Relaxed structures: In2GaAl2Sb5

In In2GaAl2Sb5, every Sb atom was replaced by N or P. Each began in the structure of In2GaAl2Sb5, and the atoms and the lattice relaxed within its symmetry.

In2GaAl2Sb5 (Cm), relaxed in LDA (CP2K):
{"group": "Cm", "cell": {"a": 22.889, "b": 4.409, "c": 6.229, "beta": 105.77}, "sites": [["Al", "2a", 0.1008, 0.5, 0.6], ["Al", "2a", 0.3997, 0, 0.4021], ["Ga", "2a", 0.1996, 0, 0.1987], ["In", "2a", 0.0027, 0, 0.0023], ["In", "2a", 0.2972, 0.5, 0.7967], ["Sb", "2a", 0.1057, 0, 0.8431], ["Sb", "2a", 0.1948, 0.5, 0.4304], ["Sb", "2a", 0.2995, 0, 0.0688], ["Sb", "2a", 0.4, 0.5, 0.638], ["Sb", "2a", 0.5, 0, 0.2698]]}

In2GaAl2N5 (Cm), relaxed in PBE (VASP):
{"group": "Cm", "cell": {"a": 17.185, "b": 3.294, "c": 4.706, "beta": 105.88}, "sites": [["Al", "2a", 0.0992, 0.5, 0.6039], ["Al", "2a", 0.3994, 0, 0.3956], ["Ga", "2a", 0.3018, 0.5, 0.7972], ["In", "2a", 0.203, 0, 0.2019], ["In", "2a", 0.4966, 0.5, 0.9973], ["N", "2a", 0.0997, 0, 0.8161], ["N", "2a", 0.1972, 0.5, 0.4899], ["N", "2a", 0.3116, 0, 0.0447], ["N", "2a", 0.3915, 0.5, 0.6062], ["N", "2a", 0.5, 0, 0.2973]]}

In2GaAl2N5 (Cm), relaxed in LDA (CP2K):
{"group": "Cm", "cell": {"a": 16.919, "b": 3.243, "c": 4.628, "beta": 105.86}, "sites": [["Al", "2a", 0.0992, 0.5, 0.6038], ["Al", "2a", 0.3994, 0, 0.3958], ["Ga", "2a", 0.3018, 0.5, 0.7978], ["In", "2a", 0.2031, 0, 0.2016], ["In", "2a", 0.4964, 0.5, 0.9967], ["N", "2a", 0.0997, 0, 0.8165], ["N", "2a", 0.1974, 0.5, 0.49], ["N", "2a", 0.3115, 0, 0.0444], ["N", "2a", 0.3915, 0.5, 0.6067], ["N", "2a", 0.5, 0, 0.2967]]}

In2GaAl2P5 (Cm), relaxed in PBE (VASP):
{"group": "Cm", "cell": {"a": 20.858, "b": 4.012, "c": 5.685, "beta": 105.81}, "sites": [["Al", "2a", 0.1, 0.5, 0.5973], ["Al", "2a", 0.3991, 0, 0.4009], ["Ga", "2a", 0.3009, 0.5, 0.803], ["In", "2a", 0.2029, 0, 0.2029], ["In", "2a", 0.4972, 0.5, 0.9974], ["P", "2a", 0.1, 0, 0.3678], ["P", "2a", 0.1998, 0.5, 0.924], ["P", "2a", 0.3066, 0, 0.5721], ["P", "2a", 0.3935, 0.5, 0.1615], ["P", "2a", 0.4999, 0, 0.7231]]}

In2GaAl2P5 (Cm), relaxed in LDA (CP2K):
{"group": "Cm", "cell": {"a": 20.508, "b": 3.945, "c": 5.583, "beta": 105.79}, "sites": [["Al", "2a", 0.1002, 0.5, 0.5976], ["Al", "2a", 0.399, 0, 0.4004], ["Ga", "2a", 0.3008, 0.5, 0.8024], ["In", "2a", 0.203, 0, 0.2034], ["In", "2a", 0.497, 0.5, 0.9976], ["P", "2a", 0.1, 0, 0.3669], ["P", "2a", 0.2002, 0.5, 0.9249], ["P", "2a", 0.3065, 0, 0.5729], ["P", "2a", 0.3933, 0.5, 0.1603], ["P", "2a", 0.4999, 0, 0.7237]]}
